Relaxed structures: NbWS4

The amount of P in a sheet of NbWS4 was varied, by putting it in place of one S atom (next to 1 Nb and 2 W) in cells of 36, 24 and 12 atoms. In each cell the atoms and the in-plane lattice relaxed.

P substituting for S (next to 1 Nb and 2 W) in a sheet of NbWS4, 4.17% P, relaxed in PBEsol (GPAW):
36
Lattice="5.6174 -9.7013 0 5.6174 9.7013 0 0 0 16.1501" pbc="T T F"
S 6.531 -8.084 6.537
S 3.762 -6.466 6.5
S 6.528 -4.844 6.545
S 3.773 -3.221 6.509
S 6.526 -1.616 6.534
S 3.775 0 6.507
S 9.379 -0.001 6.5
S 6.518 1.617 6.539
S 3.775 3.234 6.507
S 6.526 4.85 6.534
S 3.773 6.454 6.509
S 6.528 8.078 6.545
W 5.584 -6.472 8.08
Nb 2.831 -4.839 8.07
W 5.596 -3.224 8.073
Nb 2.83 -1.611 8.082
Nb 8.448 -1.628 8.07
W 5.604 -0.008 8.072
W 11.201 0.005 8.08
Nb 2.855 1.617 8.094
Nb 8.455 1.617 8.067
W 5.604 3.242 8.072
Nb 2.83 4.844 8.082
W 5.596 6.458 8.073
P 6.515 -8.084 9.592
S 3.75 -6.465 9.638
S 6.526 -4.841 9.607
S 3.775 -3.229 9.64
S 6.529 -1.618 9.608
S 3.791 -0.011 9.647
S 9.368 -0.003 9.638
S 6.527 1.617 9.602
S 3.791 3.244 9.647
S 6.529 4.851 9.608
S 3.775 6.462 9.64
S 6.526 8.075 9.607

P substituting for S (next to 1 Nb and 2 W) in a sheet of NbWS4, 4.17% P, relaxed in PBE (CP2K):
36
Lattice="5.7006 -9.8371 0 5.7006 9.8371 0 0 0 16.1501" pbc="T T F"
S 6.617 -8.198 6.533
S 3.826 -6.559 6.49
S 6.618 -4.913 6.539
S 3.838 -3.27 6.497
S 6.614 -1.64 6.529
S 3.838 -0.003 6.498
S 9.527 0.001 6.49
S 6.606 1.64 6.533
S 3.838 3.282 6.498
S 6.614 4.919 6.529
S 3.838 6.549 6.497
S 6.618 8.192 6.539
W 5.662 -6.557 8.083
Nb 2.872 -4.909 8.069
W 5.675 -3.272 8.072
Nb 2.878 -1.638 8.081
Nb 8.573 -1.649 8.069
W 5.685 -0.005 8.072
W 11.362 -0.001 8.083
Nb 2.898 1.64 8.097
Nb 8.58 1.64 8.069
W 5.685 3.284 8.072
Nb 2.878 4.917 8.081
W 5.675 6.551 8.072
P 6.605 -8.198 9.584
S 6.616 -4.908 9.613
S 6.616 -1.641 9.612
S 6.614 1.64 9.609
S 6.616 4.92 9.612
S 6.616 8.187 9.613
S 3.814 -6.555 9.651
S 3.84 -3.277 9.651
S 3.856 -0.013 9.657
S 9.515 -0.003 9.651
S 3.856 3.292 9.657
S 3.84 6.556 9.651

P substituting for S (next to 1 Nb and 2 W) in a sheet of NbWS4, 6.25% P, relaxed in PBEsol (GPAW):
24
Lattice="5.6176 -6.4667 0 5.6176 6.4667 0 0 0 16.1501" pbc="T T F"
S 6.525 -4.85 6.524
S 3.77 -3.227 6.517
S 6.529 -1.601 6.534
S 3.776 0.006 6.498
S 9.387 -0.007 6.517
S 6.522 1.617 6.539
S 3.776 3.227 6.498
S 6.529 4.834 6.534
W 5.617 -6.465 8.083
W 5.617 -3.235 8.083
Nb 2.819 -1.592 8.077
Nb 8.437 -1.641 8.077
W 5.595 -0.002 8.07
Nb 2.832 1.617 8.078
Nb 8.454 1.617 8.072
W 5.595 3.235 8.07
P 6.5 -4.85 9.615
S 3.761 -3.224 9.633
S 6.528 -1.6 9.614
S 3.782 0 9.643
S 9.379 -0.009 9.633
S 6.527 1.617 9.604
S 3.782 3.233 9.643
S 6.528 4.833 9.614

P substituting for S (next to 1 Nb and 2 W) in a sheet of NbWS4, 6.25% P, relaxed in PBE (CP2K):
24
Lattice="5.7022 -6.5572 0 5.7022 6.5572 0 0 0 16.1501" pbc="T T F"
S 6.614 -4.918 6.522
S 3.833 -3.276 6.504
S 6.621 -1.627 6.53
S 3.841 0.002 6.489
S 9.535 -0.003 6.504
S 6.611 1.639 6.532
S 3.841 3.276 6.489
S 6.621 4.906 6.53
W 5.691 -3.279 8.085
Nb 8.569 -1.657 8.076
Nb 2.867 -1.621 8.076
W 5.678 -0.002 8.07
W 11.393 0.001 8.085
Nb 2.883 1.639 8.083
Nb 8.579 1.639 8.073
W 5.678 3.28 8.07
P 6.598 -4.918 9.605
S 3.825 -3.272 9.647
S 6.619 -1.624 9.619
S 9.527 -0.006 9.647
S 6.615 1.639 9.61
S 6.619 4.903 9.619
S 3.849 -0.003 9.653
S 3.849 3.282 9.653

P substituting for S (next to 1 Nb and 2 W) in a sheet of NbWS4, 12.5% P, relaxed in PBEsol (GPAW):
12
Lattice="0 -6.4622 0 5.6303 3.2311 0 0 0 16.1501" pbc="T T F"
S 0.922 -4.847 6.504
S 3.775 -3.22 6.5
S 3.775 -0.011 6.5
S 0.905 -1.616 6.559
W 5.613 -3.183 8.075
Nb 2.845 -1.616 8.08
W 5.613 -0.048 8.075
Nb 2.832 1.616 8.079
P 0.91 -4.847 9.64
S 3.781 -3.223 9.642
S 0.906 -1.616 9.59
S 3.781 -0.008 9.642

P substituting for S (next to 1 Nb and 2 W) in a sheet of NbWS4, 12.5% P, relaxed in r2SCAN (VASP):
12
Lattice="0 -6.5476 0 5.7077 3.2738 0 0 0 16.1501" pbc="T T F"
S 0.927 -4.911 6.503
S 3.828 -3.263 6.508
S 3.828 -0.01 6.508
S 0.916 -1.637 6.576
W 5.691 -3.211 8.079
Nb 2.898 -1.637 8.079
W 5.691 -0.063 8.079
Nb 2.859 1.637 8.076
P 0.923 -4.911 9.627
S 3.835 -3.272 9.634
S 0.916 -1.637 9.581
S 3.835 -0.002 9.634

P substituting for S (next to 1 Nb and 2 W) in a sheet of NbWS4, 12.5% P, relaxed in PBE (CP2K):
12
Lattice="0 -6.5571 0 5.7146 3.2785 0 0 0 16.1501" pbc="T T F"
S 0.925 -4.918 6.503
S 3.838 -3.266 6.489
S 3.838 -0.012 6.489
S 0.913 -1.639 6.551
W 5.691 -3.24 8.077
Nb 2.892 -1.639 8.08
W 5.691 -0.039 8.077
Nb 2.878 1.639 8.083
P 0.918 -4.918 9.624
S 0.913 -1.639 9.6
S 3.847 -3.27 9.655
S 3.847 -0.009 9.655
